Relaxed structures: Mg3Ni2PdGa3

A uniaxial stress strained Mg3Ni2PdGa3 along [11-20]. Positive strain is tensile. The atoms and the rest of the lattice relaxed, so that the only stress is the imposed one.

Mg3Ni2PdGa3 (P-6), relaxed in optPBE-vdW (VASP) (doubtful: it relaxed to a cell whose proportions differ from the given one's by over 8%):
{"group": "P-6", "cell": {"a": 7.085, "c": 3.271}, "sites": [["Ga", "3k", 0.0119, 0.2743, 0.5], ["Mg", "3j", 0.007, 0.6111, 0], ["Ni", "1a", 0, 0, 0], ["Ni", "1d", "1/3", "2/3", 0.5], ["Pd", "1f", "2/3", "1/3", 0.5]]}

Mg3Ni2PdGa3 (P-6), -1% uniaxial strain along [11-20], relaxed in r2SCAN (VASP):
{"group": "Pm", "cell": {"a": 7.107, "b": 3.03, "c": 7.17, "beta": 119.71}, "sites": [["Ga", "1b", 0.2832, 0.5, 0.0099], ["Ga", "1b", 0.7264, 0.5, 0.7166], ["Ga", "1b", 0.9905, 0.5, 0.2738], ["Mg", "1a", 0.3879, 0, 0.3808], ["Mg", "1a", 0.6184, 0, 0.0069], ["Mg", "1a", 0.9934, 0, 0.612], ["Ni", "1a", 0.9993, 0, 0.9997], ["Ni", "1b", 0.6674, 0.5, 0.3338], ["Pd", "1b", 0.3336, 0.5, 0.6665]]}

Mg3Ni2PdGa3 (P-6), -1% uniaxial strain along [11-20], relaxed in PBEsol (VASP):
{"group": "Pm", "cell": {"a": 7.089, "b": 3.035, "c": 7.148, "beta": 119.73}, "sites": [["Ga", "1b", 0.2819, 0.5, 0.009], ["Ga", "1b", 0.7268, 0.5, 0.7178], ["Ga", "1b", 0.9914, 0.5, 0.2735], ["Mg", "1a", 0.3885, 0, 0.3815], ["Mg", "1a", 0.6179, 0, 0.0069], ["Mg", "1a", 0.9933, 0, 0.6114], ["Ni", "1a", 0.9993, 0, 0.9997], ["Ni", "1b", 0.6673, 0.5, 0.3337], ["Pd", "1b", 0.3336, 0.5, 0.6666]]}

Mg3Ni2PdGa3 (P-6), -1% uniaxial strain along [11-20], relaxed in optPBE-vdW (VASP) (doubtful: it relaxed to a cell whose proportions differ from the given one's by over 8%):
{"group": "Pm", "cell": {"a": 7.014, "b": 3.294, "c": 7.08, "beta": 119.69}, "sites": [["Ga", "1b", 0.2733, 0.5, 0.2617], ["Ga", "1b", 0.7386, 0.5, 0.0123], ["Ga", "1b", 0.9876, 0.5, 0.7262], ["Mg", "1a", 0.3974, 0, 0.0072], ["Mg", "1a", 0.6103, 0, 0.6035], ["Mg", "1a", 0.9927, 0, 0.389], ["Ni", "1a", 0.0006, 0, 0.9997], ["Ni", "1b", 0.6668, 0.5, 0.3342], ["Pd", "1b", 0.3329, 0.5, 0.6661]]}

Mg3Ni2PdGa3 (P-6), +1% uniaxial strain along [11-20], relaxed in r2SCAN (VASP):
{"group": "Pm", "cell": {"a": 7.182, "b": 3.0, "c": 7.182, "beta": 119.37}, "sites": [["Ga", "1b", 0.0096, 0.5, 0.7255], ["Ga", "1b", 0.2751, 0.5, 0.2846], ["Ga", "1b", 0.716, 0.5, 0.9903], ["Mg", "1a", 0.0062, 0, 0.387], ["Mg", "1a", 0.3803, 0, 0.9931], ["Mg", "1a", 0.6134, 0, 0.62], ["Ni", "1a", 0.0006, 0, 0.0008], ["Ni", "1b", 0.3328, 0.5, 0.6658], ["Pd", "1b", 0.6661, 0.5, 0.3329]]}

Mg3Ni2PdGa3 (P-6), +1% uniaxial strain along [11-20], relaxed in PBEsol (VASP):
{"group": "Pm", "cell": {"a": 7.167, "b": 2.996, "c": 7.167, "beta": 119.39}, "sites": [["Ga", "1b", 0.0087, 0.5, 0.2832], ["Ga", "1b", 0.2747, 0.5, 0.9914], ["Ga", "1b", 0.7163, 0.5, 0.7248], ["Mg", "1a", 0.0069, 0, 0.6194], ["Mg", "1a", 0.3804, 0, 0.387], ["Mg", "1a", 0.6127, 0, 0.9938], ["Ni", "1a", 0.9993, 0, 0.9994], ["Ni", "1b", 0.3341, 0.5, 0.6673], ["Pd", "1b", 0.6671, 0.5, 0.3338]]}

Mg3Ni2PdGa3 (P-6), +2% uniaxial strain along [11-20], relaxed in r2SCAN (VASP):
{"group": "Pm", "cell": {"a": 7.186, "b": 2.989, "c": 7.186, "beta": 118.74}, "sites": [["Ga", "1b", 0.0096, 0.5, 0.7255], ["Ga", "1b", 0.2759, 0.5, 0.2852], ["Ga", "1b", 0.7162, 0.5, 0.9904], ["Mg", "1a", 0.0056, 0, 0.3868], ["Mg", "1a", 0.38, 0, 0.9927], ["Mg", "1a", 0.6139, 0, 0.6205], ["Ni", "1a", 0.0013, 0, 0.0017], ["Ni", "1b", 0.332, 0.5, 0.6648], ["Pd", "1b", 0.6655, 0.5, 0.3324]]}

Mg3Ni2PdGa3 (P-6), +2% uniaxial strain along [11-20], relaxed in PBEsol (VASP):
{"group": "Pm", "cell": {"a": 7.17, "b": 2.986, "c": 7.171, "beta": 118.76}, "sites": [["Ga", "1b", 0.0085, 0.5, 0.2828], ["Ga", "1b", 0.2747, 0.5, 0.9913], ["Ga", "1b", 0.7158, 0.5, 0.7242], ["Mg", "1a", 0.0072, 0, 0.6195], ["Mg", "1a", 0.3799, 0, 0.3866], ["Mg", "1a", 0.6128, 0, 0.9944], ["Ni", "1a", 0.9984, 0, 0.9986], ["Ni", "1b", 0.3352, 0.5, 0.6681], ["Pd", "1b", 0.6676, 0.5, 0.3345]]}

Mg3Ni2PdGa3 (P-6), +2% uniaxial strain along [11-20], relaxed in optPBE-vdW (VASP):
{"group": "Pm", "cell": {"a": 7.107, "b": 3.216, "c": 7.108, "beta": 118.89}, "sites": [["Ga", "1b", 0.011, 0.5, 0.735], ["Ga", "1b", 0.2653, 0.5, 0.2763], ["Ga", "1b", 0.7235, 0.5, 0.988], ["Mg", "1a", 0.0062, 0, 0.3948], ["Mg", "1a", 0.3869, 0, 0.9924], ["Mg", "1a", 0.6072, 0, 0.6136], ["Ni", "1a", 0.0009, 0, 0.0017], ["Ni", "1b", 0.3333, 0.5, 0.665], ["Pd", "1b", 0.6657, 0.5, 0.333]]}

Mg3Ni2PdGa3 (P-6), +2% uniaxial strain along [11-20], other dimensions held, relaxed in r2SCAN (VASP):
{"group": "Pm", "cell": {"a": 7.215, "b": 3.011, "c": 7.215, "beta": 119.01}, "sites": [["Ga", "1b", 0.0097, 0.5, 0.2836], ["Ga", "1b", 0.2741, 0.5, 0.9903], ["Ga", "1b", 0.7152, 0.5, 0.7247], ["Mg", "1a", 0.007, 0, 0.6194], ["Mg", "1a", 0.3802, 0, 0.3866], ["Mg", "1a", 0.6128, 0, 0.9944], ["Ni", "1a", 0.9987, 0, 0.9989], ["Ni", "1b", 0.3348, 0.5, 0.6677], ["Pd", "1b", 0.6675, 0.5, 0.3343]]}

Mg3Ni2PdGa3 (P-6), +2% uniaxial strain along [11-20], other dimensions held, relaxed in PBEsol (VASP):
{"group": "Pm", "cell": {"a": 7.197, "b": 3.01, "c": 7.197, "beta": 119.01}, "sites": [["Ga", "1b", 0.0086, 0.5, 0.2824], ["Ga", "1b", 0.2741, 0.5, 0.9912], ["Ga", "1b", 0.7164, 0.5, 0.725], ["Mg", "1a", 0.0069, 0, 0.6188], ["Mg", "1a", 0.3807, 0, 0.3873], ["Mg", "1a", 0.6123, 0, 0.9944], ["Ni", "1a", 0.9987, 0, 0.9989], ["Ni", "1b", 0.3349, 0.5, 0.6678], ["Pd", "1b", 0.6675, 0.5, 0.3343]]}

Mg3Ni2PdGa3 (P-6), +2% uniaxial strain along [11-20], other dimensions held, relaxed in optPBE-vdW (VASP) (doubtful: it relaxed to a cell whose proportions differ from the given one's by over 8%):
{"group": "Pm", "cell": {"a": 7.121, "b": 3.271, "c": 7.121, "beta": 119.01}, "sites": [["Ga", "1b", 0.0123, 0.5, 0.2748], ["Ga", "1b", 0.2628, 0.5, 0.9884], ["Ga", "1b", 0.7252, 0.5, 0.7368], ["Mg", "1a", 0.0073, 0, 0.6114], ["Mg", "1a", 0.3879, 0, 0.3944], ["Mg", "1a", 0.604, 0, 0.994], ["Ni", "1a", 0.9986, 0, 0.9992], ["Ni", "1b", 0.3349, 0.5, 0.6668], ["Pd", "1b", 0.6669, 0.5, 0.3343]]}
